Relaxed structures: MgZnO2

In MgZnO2, one Zn atom in 8 (site 1 of 2) was replaced by Fe, Cu or Ag. All runs used one cell of 32 atoms, in which the atoms and the lattice relaxed.

Fe substituting for Zn (site 1 of 2) in MgZnO2 (P3m1), 1 in 8, spin-polarized, relaxed in PBEsol (VASP):
{"group": "P3m1", "cell": {"a": 6.531, "c": 10.307}, "sites": [["Fe", "1c", "2/3", "1/3", 0.7501], ["Mg", "1a", 0, 0, 0.5027], ["Mg", "1c", "2/3", "1/3", 0.2523], ["Mg", "3d", 0.0006, 0.5003, 0.5026], ["Mg", "3d", 0.1666, 0.3332, 0.253], ["O", "1a", 0, 0, 0.3106], ["O", "1a", 0, 0, 0.8071], ["O", "1c", "2/3", "1/3", 0.0592], ["O", "1c", "2/3", "1/3", 0.5581], ["O", "3d", 0.1667, 0.3334, 0.0599], ["O", "3d", 0.1667, 0.3334, 0.5562], ["O", "3d", 0.5002, 0.0004, 0.3105], ["O", "3d", 0.5006, 0.0012, 0.8066], ["Zn", "1a", 0, 0, 0.0007], ["Zn", "3d", 0.0007, 0.5004, 0.0012], ["Zn", "3d", 0.1662, 0.3324, 0.7488]]}

Ag substituting for Zn (site 1 of 2) in MgZnO2 (P3m1), 1 in 8, spin-polarized, relaxed in PBEsol (VASP):
{"group": "P3m1", "cell": {"a": 6.543, "c": 10.406}, "sites": [["Ag", "1c", "2/3", "1/3", 0.7394], ["Mg", "1a", 0, 0, 0.504], ["Mg", "1c", "2/3", "1/3", 0.2609], ["Mg", "3d", 0.0043, 0.5021, 0.4977], ["Mg", "3d", 0.1658, 0.3315, 0.2516], ["O", "1a", 0, 0, 0.313], ["O", "1a", 0, 0, 0.8062], ["O", "1c", "2/3", "1/3", 0.0655], ["O", "1c", "2/3", "1/3", 0.526], ["O", "3d", 0.0057, 0.5028, 0.3074], ["O", "3d", 0.0235, 0.5117, 0.8169], ["O", "3d", 0.1649, 0.3299, 0.0613], ["O", "3d", 0.1673, 0.3346, 0.558], ["Zn", "1a", 0, 0, 0.9989], ["Zn", "3d", 0.1667, 0.3335, 0.7488], ["Zn", "3d", 0.5002, 0.0005, 0.0061]]}
